Relaxed structures: TaSn2

In TaSn2, a fraction x of the Sn atoms was replaced by Al. Every composition used one cell of 6 atoms with 4 of these sites, and the atoms and the lattice relaxed.

TaSn2 (I4/mcm), relaxed in r2SCAN-L (VASP):
{"group": "I4/mcm", "cell": {"a": 6.963, "c": 5.578}, "sites": [["Sn", "8h", 0.1583, 0.3417, 0.5], ["Ta", "4a", 0, 0, 0.25]]}

TaSn2 (I4/mcm), relaxed in WC (SIESTA):
{"group": "I4/mcm", "cell": {"a": 6.943, "c": 5.526}, "sites": [["Sn", "8h", 0.1578, 0.3422, 0.5], ["Ta", "4a", 0, 0, 0.25]]}

Ta2AlSn3 (Fmm2), relaxed in PBEsol (our DFT code):
{"group": "Fmm2", "cell": {"a": 5.519, "b": 9.634, "c": 9.707}, "sites": [["Al", "4a", 0, 0, 0.3128], ["Sn", "4a", 0, 0, 0.6812], ["Sn", "8c", 0, 0.1609, 0.0012], ["Ta", "8b", 0.25, 0.25, 0.2518]]}

Ta2AlSn3 (Fmm2), relaxed in r2SCAN-L (VASP):
{"group": "Fmm2", "cell": {"a": 5.587, "b": 9.718, "c": 9.868}, "sites": [["Al", "4a", 0, 0, 0.3019], ["Sn", "4a", 0, 0, 0.6895], ["Sn", "8c", 0, 0.161, 0.0019], ["Ta", "8b", 0.25, 0.25, 0.2524]]}

Ta2AlSn3 (Fmm2), relaxed in HSE06 (our DFT code):
{"group": "Fmm2", "cell": {"a": 5.554, "b": 9.685, "c": 9.794}, "sites": [["Al", "4a", 0, 0, 0.305], ["Sn", "4a", 0, 0, 0.6884], ["Sn", "8c", 0, 0.1615, 0.0016], ["Ta", "8b", 0.25, 0.25, 0.2517]]}

TaAlSn (Imma), relaxed in PBEsol (our DFT code):
{"group": "Imma", "cell": {"a": 5.721, "b": 6.97, "c": 6.696}, "sites": [["Al", "4a", 0, 0, 0], ["Sn", "4b", 0, 0, 0.5], ["Ta", "4d", 0.25, 0.25, 0.75]]}

TaAlSn (Imma), relaxed in r2SCAN+SOC (our DFT code):
{"group": "Imma", "cell": {"a": 5.726, "b": 7.001, "c": 6.751}, "sites": [["Al", "4a", 0, 0, 0], ["Sn", "4b", 0, 0, 0.5], ["Ta", "4d", 0.25, 0.25, 0.75]]}

TaAlSn (Imma), relaxed in r2SCAN-L (VASP):
{"group": "Imma", "cell": {"a": 5.741, "b": 7.022, "c": 6.775}, "sites": [["Al", "4a", 0, 0, 0], ["Sn", "4b", 0, 0, 0.5], ["Ta", "4d", 0.25, 0.25, 0.75]]}

TaAlSn (Imma), relaxed in HSE06 (our DFT code):
{"group": "Imma", "cell": {"a": 5.714, "b": 6.991, "c": 6.755}, "sites": [["Al", "4a", 0, 0, 0], ["Sn", "4b", 0, 0, 0.5], ["Ta", "4d", 0.25, 0.25, 0.75]]}

TaAlSn (Imma), relaxed in WC (SIESTA):
{"group": "Imma", "cell": {"a": 5.732, "b": 7.017, "c": 6.735}, "sites": [["Al", "4a", 0, 0, 0], ["Sn", "4b", 0, 0, 0.5], ["Ta", "4d", 0.25, 0.25, 0.75]]}

Ta2Al3Sn (Fmmm), relaxed in r2SCAN (our DFT code):
{"group": "Fmmm", "cell": {"a": 5.635, "b": 9.511, "c": 9.72}, "sites": [["Al", "4b", 0, 0, 0.5], ["Al", "8c", 0, 0.25, 0.25], ["Sn", "4a", 0, 0, 0], ["Ta", "8d", 0.25, 0, 0.25]]}

Ta2Al3Sn (Fmmm), relaxed in PBEsol (our DFT code):
{"group": "Fmmm", "cell": {"a": 5.627, "b": 9.453, "c": 9.657}, "sites": [["Al", "4b", 0, 0, 0.5], ["Al", "8c", 0, 0.25, 0.25], ["Sn", "4a", 0, 0, 0], ["Ta", "8d", 0.25, 0, 0.25]]}

Ta2Al3Sn (Fmmm), relaxed in r2SCAN-L (VASP):
{"group": "Fmmm", "cell": {"a": 5.643, "b": 9.495, "c": 9.731}, "sites": [["Al", "4b", 0, 0, 0.5], ["Al", "8c", 0, 0.25, 0.25], ["Sn", "4a", 0, 0, 0], ["Ta", "8d", 0.25, 0, 0.25]]}

Ta2Al3Sn (Fmmm), relaxed in HSE06 (our DFT code):
{"group": "Fmmm", "cell": {"a": 5.631, "b": 9.515, "c": 9.705}, "sites": [["Al", "4b", 0, 0, 0.5], ["Al", "8c", 0, 0.25, 0.25], ["Sn", "4a", 0, 0, 0], ["Ta", "8d", 0.25, 0, 0.25]]}

TaAl2 (P4/mmm), relaxed in r2SCAN+SOC (our DFT code):
{"group": "P4/mmm", "cell": {"a": 4.784, "c": 2.765}, "sites": [["Al", "2f", 0, 0.5, 0], ["Ta", "1b", 0, 0, 0.5]]}

TaAl2 (P4/mmm), relaxed in r2SCAN-L (VASP):
{"group": "P4/mmm", "cell": {"a": 4.78, "c": 2.765}, "sites": [["Al", "2f", 0, 0.5, 0], ["Ta", "1b", 0, 0, 0.5]]}

TaAl2 (P4/mmm), relaxed in HSE06 (our DFT code):
{"group": "P4/mmm", "cell": {"a": 4.788, "c": 2.764}, "sites": [["Al", "2f", 0, 0.5, 0], ["Ta", "1b", 0, 0, 0.5]]}

TaAl2 (P4/mmm), relaxed in WC (SIESTA):
{"group": "P4/mmm", "cell": {"a": 4.786, "c": 2.747}, "sites": [["Al", "2f", 0, 0.5, 0], ["Ta", "1b", 0, 0, 0.5]]}
